Relaxed structures: NiZnAs

Films of NiZnAs with (001) faces were cut to different thicknesses. Each has the bulk's composition, and bare surfaces. Indices refer to the conventional cell of the ordered crystal (P4/nmm). The in-plane lattice was held at the bulk's, and all atoms relaxed.

NiZnAs (P4/nmm), relaxed in LDA (CP2K):
{"group": "P4/nmm", "origin": 2, "cell": {"a": 3.883, "c": 5.467}, "sites": [["As", "2c", 0.25, 0.25, 0.2631], ["Ni", "2a", 0.25, 0.75, 0], ["Zn", "2c", 0.25, 0.25, 0.7104]]}

The (001) surface of NiZnAs (P4/nmm), 5.5 Å film, relaxed in r2SCAN (our DFT code):
6
Lattice="3.9429 0 0 0 3.9429 0 0 0 16.2238" pbc="T T F"
As 1.971 0 6.493
Zn 0 1.971 6.654
Ni 0 0 8.112
Ni 1.971 1.971 8.112
Zn 1.971 0 9.57
As 0 1.971 9.731

The (001) surface of NiZnAs (P4/nmm), 5.5 Å film, relaxed in PBEsol (our DFT code):
6
Lattice="3.9159 0 0 0 3.9159 0 0 0 16.2238" pbc="T T F"
As 1.958 0 6.497
Zn 0 1.958 6.638
Ni 0 0 8.112
Ni 1.958 1.958 8.112
Zn 1.958 0 9.586
As 0 1.958 9.727

The (001) surface of NiZnAs (P4/nmm), 5.5 Å film, relaxed in LDA (CP2K):
6
Lattice="3.8826 0 0 0 3.8826 0 0 0 16.2238" pbc="T T F"
As 1.941 0 6.482
Zn 0 1.941 6.677
Ni 0 0 8.112
Ni 1.941 1.941 8.112
Zn 1.941 0 9.546
As 0 1.941 9.742

The (001) surface of NiZnAs (P4/nmm), 11.0 Å film, relaxed in r2SCAN (our DFT code):
12
Lattice="3.9429 0 0 0 3.9429 0 0 0 21.7413" pbc="T T F"
As 1.971 0 6.519
Zn 0 1.971 6.639
Ni 0 0 8.125
Ni 1.971 1.971 8.125
As 0 1.971 9.572
Zn 1.971 0 9.689
Zn 0 1.971 12.053
As 1.971 0 12.17
Ni 0 0 13.616
Ni 1.971 1.971 13.616
Zn 1.971 0 15.102
As 0 1.971 15.222

The (001) surface of NiZnAs (P4/nmm), 11.0 Å film, relaxed in PBEsol (our DFT code):
12
Lattice="3.9159 0 0 0 3.9159 0 0 0 21.7413" pbc="T T F"
As 1.958 0 6.524
Zn 0 1.958 6.616
Ni 0 0 8.131
Ni 1.958 1.958 8.131
As 0 1.958 9.581
Zn 1.958 0 9.693
Zn 0 1.958 12.048
As 1.958 0 12.16
Ni 0 0 13.61
Ni 1.958 1.958 13.61
Zn 1.958 0 15.125
As 0 1.958 15.218

The (001) surface of NiZnAs (P4/nmm), 11.0 Å film, relaxed in LDA (CP2K):
12
Lattice="3.8826 0 0 0 3.8826 0 0 0 21.7413" pbc="T T F"
As 1.941 0 6.54
Zn 0 1.941 6.671
Ni 0 0 8.158
Ni 1.941 1.941 8.158
As 0 1.941 9.607
Zn 1.941 0 9.685
As 1.941 0 12.134
Zn 0 1.941 12.057
Ni 0 0 13.583
Ni 1.941 1.941 13.583
Zn 1.941 0 15.071
As 0 1.941 15.202

The (001) surface of NiZnAs (P4/nmm), 16.6 Å film, relaxed in r2SCAN (our DFT code):
18
Lattice="3.9429 0 0 0 3.9429 0 0 0 27.2587" pbc="T T F"
As 1.971 0 6.506
Zn 0 1.971 6.626
Ni 0 0 8.12
Ni 1.971 1.971 8.12
As 0 1.971 9.561
Zn 1.971 0 9.688
Zn 0 1.971 12.02
As 1.971 0 12.192
Ni 0 0 13.629
Ni 1.971 1.971 13.629
As 0 1.971 15.067
Zn 1.971 0 15.239
Zn 0 1.971 17.571
As 1.971 0 17.698
Ni 0 0 19.138
Ni 1.971 1.971 19.138
Zn 1.971 0 20.632
As 0 1.971 20.752

The (001) surface of NiZnAs (P4/nmm), 16.6 Å film, relaxed in PBEsol (our DFT code):
18
Lattice="3.9159 0 0 0 3.9159 0 0 0 27.2587" pbc="T T F"
As 1.958 0 6.519
Zn 0 1.958 6.611
Ni 0 0 8.134
Ni 1.958 1.958 8.134
As 0 1.958 9.575
Zn 1.958 0 9.7
Zn 0 1.958 12.023
As 1.958 0 12.185
Ni 0 0 13.629
Ni 1.958 1.958 13.629
As 0 1.958 15.073
Zn 1.958 0 15.236
Zn 0 1.958 17.558
As 1.958 0 17.683
Ni 0 0 19.125
Ni 1.958 1.958 19.125
Zn 1.958 0 20.648
As 0 1.958 20.74

The (001) surface of NiZnAs (P4/nmm), 16.6 Å film, relaxed in LDA (CP2K):
18
Lattice="3.8826 0 0 0 3.8826 0 0 0 27.2587" pbc="T T F"
As 1.941 0 6.561
Zn 0 1.941 6.69
Ni 0 0 8.187
Ni 1.941 1.941 8.187
As 0 1.941 9.624
Zn 1.941 0 9.717
Zn 0 1.941 12.053
As 1.941 0 12.186
Ni 0 0 13.629
Ni 1.941 1.941 13.629
As 0 1.941 15.073
Zn 1.941 0 15.206
Zn 0 1.941 17.541
As 1.941 0 17.634
Ni 0 0 19.072
Ni 1.941 1.941 19.072
Zn 1.941 0 20.569
As 0 1.941 20.698

The (001) surface of NiZnAs (P4/nmm), 22.1 Å film, relaxed in r2SCAN (our DFT code):
24
Lattice="3.9429 0 0 0 3.9429 0 0 0 32.7761" pbc="T T F"
As 1.971 0 6.498
Zn 0 1.971 6.616
Ni 0 0 8.116
Ni 1.971 1.971 8.116
As 0 1.971 9.555
Zn 1.971 0 9.684
Zn 0 1.971 12.014
As 1.971 0 12.184
Ni 0 0 13.625
Ni 1.971 1.971 13.625
As 0 1.971 15.058
Zn 1.971 0 15.239
Zn 0 1.971 17.537
As 1.971 0 17.718
Ni 0 0 19.151
Ni 1.971 1.971 19.151
As 0 1.971 20.592
Zn 1.971 0 20.763
Zn 0 1.971 23.093
As 1.971 0 23.222
Ni 0 0 24.661
Ni 1.971 1.971 24.661
Zn 1.971 0 26.16
As 0 1.971 26.278

The (001) surface of NiZnAs (P4/nmm), 22.1 Å film, relaxed in PBEsol (our DFT code):
24
Lattice="3.9159 0 0 0 3.9159 0 0 0 32.7761" pbc="T T F"
As 1.958 0 6.519
Zn 0 1.958 6.608
Ni 0 0 8.135
Ni 1.958 1.958 8.135
As 0 1.958 9.576
Zn 1.958 0 9.702
Zn 0 1.958 12.024
As 1.958 0 12.184
Ni 0 0 13.633
Ni 1.958 1.958 13.633
As 0 1.958 15.07
Zn 1.958 0 15.243
Zn 0 1.958 17.534
As 1.958 0 17.706
Ni 0 0 19.144
Ni 1.958 1.958 19.144
As 0 1.958 20.592
Zn 1.958 0 20.752
Zn 0 1.958 23.075
As 1.958 0 23.2
Ni 0 0 24.641
Ni 1.958 1.958 24.641
Zn 1.958 0 26.168
As 0 1.958 26.257

The (001) surface of NiZnAs (P4/nmm), 22.1 Å film, relaxed in LDA (CP2K):
24
Lattice="3.8826 0 0 0 3.8826 0 0 0 32.7761" pbc="T T F"
As 1.941 0 6.588
Zn 0 1.941 6.713
Ni 0 0 8.214
Ni 1.941 1.941 8.214
Zn 1.941 0 9.744
As 0 1.941 9.651
Zn 0 1.941 12.079
As 1.941 0 12.21
Ni 0 0 13.658
Ni 1.941 1.941 13.658
As 0 1.941 15.093
Zn 1.941 0 15.238
Zn 0 1.941 17.539
As 1.941 0 17.683
Ni 0 0 19.118
Ni 1.941 1.941 19.118
As 0 1.941 20.566
Zn 1.941 0 20.697
Zn 0 1.941 23.032
As 1.941 0 23.125
Ni 0 0 24.562
Ni 1.941 1.941 24.562
Zn 1.941 0 26.063
As 0 1.941 26.188
